Ag3NpO4 (Fmmm)

Ag3NpO4 was modelled from Na3NpO4 (Fmmm) by replacing Na by Ag.

Structure relaxed by PBEsol in our DFT code. Relaxed separately: the machine-learned potential SevenNet-l3i5.

Computing times, on virtual CPUs of a shared AMD EPYC server
Method | k-points | One run
PBEsol (our DFT code) | 6×6×6 | 3.1 min on 2 CPUs
HSE06 (our DFT code) | 6×6×6 | 7.7 min on 16 CPUs
sX-LDA (VASP) | 3×3×3 | not given
SevenNet-l3i5 | n/a | under 1 s on 1 CPU
One run is the wall time to compute the 16-atom cell from scratch, at fixed geometry with those k-points, plus any analysis of its bands, orbitals and charges, which differs between methods.

A machine-learned potential finds that this structure, once disturbed, distorts and gains at least 110 meV per atom. PBEsol often misses the gap of magnetic compounds like this one. In compounds of U, Np and Pu the orbital moment opposes the spin and is usually the larger, so a spin moment doesn't compare with a measured moment. A false metallic state tends to favour parallel spins. Real UO2, for one, is an antiferromagnet, and NpO2 and PuO2 have no ordered moment. Spin-orbit coupling is left out of the properties listed below, though it is strong in a 5f shell. PBEsol: Without a Hubbard U, the 5f levels lie too near the Fermi level, and PBEsol's volumes for magnetic 5f compounds are typically 4 to 5% below the measured ones. Bulk Ag3NpO4 was computed with parallel spins. At its relaxed geometry under PBEsol, one antiparallel start ends about 100 meV per magnetic atom higher, and no other order was tried.

The crystal is orthorhombic (Fmmm). Its primitive cell in extended XYZ format, in Å:
16
Lattice="0 5.3682 6.5074 3.2515 0 6.5074 3.2515 5.3682 0" pbc="T T T"
O 1.353 5.368 6.507
O 5.15 5.368 6.507
O 1.626 5.368 3.254
O 1.626 0 3.254
O 3.251 1.991 8.175
O 3.251 8.745 4.84
O 3.251 8.745 8.175
O 3.251 1.991 4.84
Ag 3.251 5.368 7.926
Ag 3.251 5.368 5.089
Ag 1.626 2.684 6.507
Ag 1.626 2.684 0
Ag 4.877 8.052 9.761
Ag 1.626 2.684 3.254
Np 3.251 5.368 1.762
Np 3.251 5.368 11.253

Method | Formation energy (eV/atom) | Spin moment per atom (μB) | Volume per atom (Å³)
PBEsol | −1.165 | 0.22 | 14.20
SevenNet-l3i5 | −1.236 | n/a | 15.34

At 0 K, PBEsol finds a vibration that is very soft or unstable.